Relaxed structures: Ti4CN3

Films of Ti4CN3 with (010) faces were cut to different thicknesses. Each has the bulk's composition, and bare surfaces. Indices refer to the conventional cell of the ordered crystal (C2/m). On the cubic axes of the simpler crystal in which C and N aren't told apart, (010) is of the type {110}. The in-plane lattice was held at the bulk's, and all atoms relaxed.

Ti4CN3 (C2/m), relaxed in PBEsol (Quantum ESPRESSO):
{"group": "C2/m", "cell": {"a": 9.919, "b": 2.987, "c": 5.173, "beta": 100.0}, "sites": [["C", "2d", 0, 0.5, 0.5], ["N", "2a", 0, 0, 0], ["N", "4i", 0.249, 0, 0.7512], ["Ti", "4i", 0.1237, 0.5, 0.873], ["Ti", "4i", 0.1242, 0, 0.3752]]}

Ti4CN3 (C2/m), relaxed in LDA (CP2K):
{"group": "C2/m", "cell": {"a": 9.84, "b": 2.964, "c": 5.132, "beta": 100.0}, "sites": [["C", "2d", 0, 0.5, 0.5], ["N", "2a", 0, 0, 0], ["N", "4i", 0.249, 0, 0.7511], ["Ti", "4i", 0.1237, 0.5, 0.8731], ["Ti", "4i", 0.1243, 0, 0.3751]]}

The (010) surface of Ti4CN3 (C2/m), 4.5 Å film, relaxed in PBEsol (Quantum ESPRESSO):
24
Lattice="5.1735 0 0 -1.7217 9.7685 0 0 0 15.9916" pbc="T T F"
C 2.587 0 6.429
N 0.878 2.47 6.543
N -0.861 4.884 6.528
N 2.574 7.299 6.543
Ti 4.375 1.245 6.646
Ti 2.595 3.633 6.644
Ti 0.857 6.136 6.644
Ti -0.923 8.523 6.646
N 0 0 7.996
Ti 1.752 1.206 7.996
N 3.468 2.434 7.996
Ti 0.005 3.679 7.996
C 1.726 4.884 7.996
Ti 3.446 6.089 7.996
N -0.016 7.335 7.996
Ti 1.699 8.563 7.996
Ti 4.375 1.245 9.345
Ti 2.595 3.633 9.348
Ti 0.857 6.136 9.348
Ti -0.923 8.523 9.345
N 0.878 2.47 9.449
N 2.574 7.299 9.449
N -0.861 4.884 9.464
C 2.587 0 9.563

The (010) surface of Ti4CN3 (C2/m), 4.5 Å film, relaxed in LDA (CP2K):
24
Lattice="5.1322 -0.0001 0 -1.7081 9.6908 0 0 0 15.9916" pbc="T T F"
C 2.566 0 6.453
N -0.854 4.845 6.543
N 0.87 2.45 6.557
Ti 2.574 3.606 6.648
Ti 0.85 6.085 6.648
N 2.554 7.241 6.557
Ti 4.336 1.234 6.652
Ti -0.912 8.457 6.652
N 0 0 7.996
Ti 1.737 1.197 7.996
N 3.438 2.415 7.996
Ti 0.005 3.649 7.996
C 1.712 4.845 7.996
Ti 3.419 6.042 7.996
N -0.014 7.276 7.996
Ti 1.687 8.494 7.996
Ti 4.336 1.234 9.34
Ti 2.574 3.606 9.343
Ti 0.85 6.085 9.343
Ti -0.912 8.457 9.34
N 0.87 2.45 9.435
N -0.854 4.845 9.448
N 2.554 7.241 9.435
C 2.566 0 9.538

The (010) surface of Ti4CN3 (C2/m), 6.0 Å film, relaxed in PBEsol (Quantum ESPRESSO):
32
Lattice="5.1735 0 0 -1.7217 9.7685 0 0 0 17.4874" pbc="T T F"
C 2.587 0 6.437
N 0.855 2.487 6.551
N -0.861 4.884 6.558
N 2.597 7.281 6.551
Ti 4.353 1.243 6.659
Ti 2.601 3.651 6.682
Ti 0.851 6.118 6.682
Ti -0.901 8.526 6.659
N 0 0 7.945
Ti 1.737 1.21 7.887
Ti 0.006 3.67 7.95
Ti 3.446 6.099 7.95
Ti 1.715 8.558 7.887
N 3.448 2.452 7.959
C 1.726 4.884 7.982
N 0.004 7.316 7.959
C 2.587 0 9.505
Ti 4.307 1.214 9.538
N 0.865 2.432 9.529
N -0.861 4.884 9.542
N 2.587 7.336 9.529
Ti -0.855 8.554 9.538
Ti 2.576 3.674 9.601
Ti 0.876 6.094 9.601
Ti 1.712 1.234 10.805
Ti -0.04 3.641 10.828
Ti 3.492 6.127 10.828
Ti 1.74 8.535 10.805
N 0 0 10.93
N 3.458 2.397 10.936
N -0.006 7.371 10.936
C 1.726 4.884 11.051

The (010) surface of Ti4CN3 (C2/m), 6.0 Å film, relaxed in LDA (CP2K):
32
Lattice="5.1322 -0.0001 0 -1.7081 9.6908 0 0 0 17.4874" pbc="T T F"
C 2.566 0 6.468
N 0.847 2.468 6.572
N -0.854 4.845 6.579
N 2.577 7.223 6.572
Ti 4.317 1.232 6.668
Ti 2.581 3.623 6.691
Ti 0.843 6.068 6.691
Ti -0.892 8.459 6.668
Ti 1.722 1.201 7.895
Ti 1.702 8.489 7.895
N 0 0 7.952
N 3.42 2.433 7.966
Ti 0.006 3.64 7.96
C 1.712 4.845 7.986
Ti 3.418 6.051 7.96
N 0.004 7.258 7.966
C 2.566 0 9.501
Ti 4.273 1.205 9.527
N 0.858 2.413 9.522
N -0.854 4.845 9.535
N 2.566 7.278 9.522
Ti -0.848 8.485 9.527
Ti 2.556 3.644 9.592
Ti 0.868 6.047 9.592
Ti 1.697 1.223 10.796
Ti -0.038 3.613 10.819
Ti 3.463 6.077 10.819
Ti 1.727 8.468 10.796
N 0 0 10.908
N 3.431 2.378 10.915
N -0.007 7.313 10.915
C 1.712 4.845 11.019

The (010) surface of Ti4CN3 (C2/m), 7.5 Å film, relaxed in PBEsol (Quantum ESPRESSO):
40
Lattice="5.1735 0 0 -1.7217 9.7685 0 0 0 18.9833" pbc="T T F"
C 2.587 0 6.456
N 0.862 2.476 6.566
N -0.861 4.884 6.567
N 2.59 7.292 6.566
Ti 4.347 1.235 6.68
Ti 2.593 3.632 6.672
Ti 0.859 6.137 6.672
Ti -0.896 8.533 6.68
Ti 1.741 1.202 7.928
Ti 0.012 3.669 7.925
Ti 3.44 6.099 7.925
Ti 1.711 8.567 7.928
N 0 0 7.976
N 3.457 2.442 7.975
C 1.726 4.884 7.965
N -0.005 7.327 7.975
C 2.587 0 9.492
Ti 4.313 1.218 9.492
N 0.865 2.445 9.492
Ti 2.594 3.665 9.492
N -0.861 4.884 9.492
Ti 0.857 6.103 9.492
N 2.587 7.323 9.492
Ti -0.861 8.551 9.492
N 0 0 11.007
N 3.457 2.442 11.008
C 1.726 4.884 11.019
N -0.005 7.327 11.008
Ti 1.741 1.202 11.056
Ti 0.012 3.669 11.059
Ti 3.44 6.099 11.059
Ti 1.711 8.567 11.056
Ti 4.347 1.235 12.304
Ti 2.593 3.632 12.311
Ti 0.859 6.137 12.311
Ti -0.896 8.533 12.304
N 0.862 2.476 12.417
N -0.861 4.884 12.416
N 2.59 7.292 12.417
C 2.587 0 12.527

The (010) surface of Ti4CN3 (C2/m), 7.5 Å film, relaxed in LDA (CP2K):
40
Lattice="5.1322 -0.0001 0 -1.7081 9.6908 0 0 0 18.9833" pbc="T T F"
C 2.566 0 6.493
N 0.855 2.456 6.593
N -0.854 4.845 6.595
N 2.569 7.234 6.593
Ti 4.311 1.225 6.696
Ti 2.572 3.605 6.688
Ti 0.852 6.086 6.688
Ti -0.887 8.466 6.696
Ti 1.727 1.192 7.942
Ti 0.012 3.639 7.94
Ti 3.412 6.051 7.94
Ti 1.697 8.498 7.942
N 0 0 7.989
N 3.428 2.422 7.987
C 1.712 4.845 7.977
N -0.004 7.269 7.987
C 2.566 0 9.492
Ti 4.278 1.208 9.492
N 0.858 2.426 9.492
Ti 2.574 3.636 9.492
N -0.854 4.845 9.492
Ti 0.85 6.055 9.492
N 2.566 7.265 9.492
Ti -0.854 8.483 9.492
N 0 0 10.994
Ti 1.727 1.192 11.041
N 3.428 2.422 10.996
Ti 0.012 3.639 11.043
C 1.712 4.845 11.006
Ti 3.412 6.051 11.043
N -0.004 7.269 10.996
Ti 1.697 8.498 11.041
Ti 4.311 1.225 12.288
Ti 2.572 3.605 12.295
Ti 0.852 6.086 12.295
Ti -0.887 8.466 12.288
N 0.855 2.456 12.39
N -0.854 4.845 12.388
N 2.569 7.234 12.39
C 2.566 0 12.49
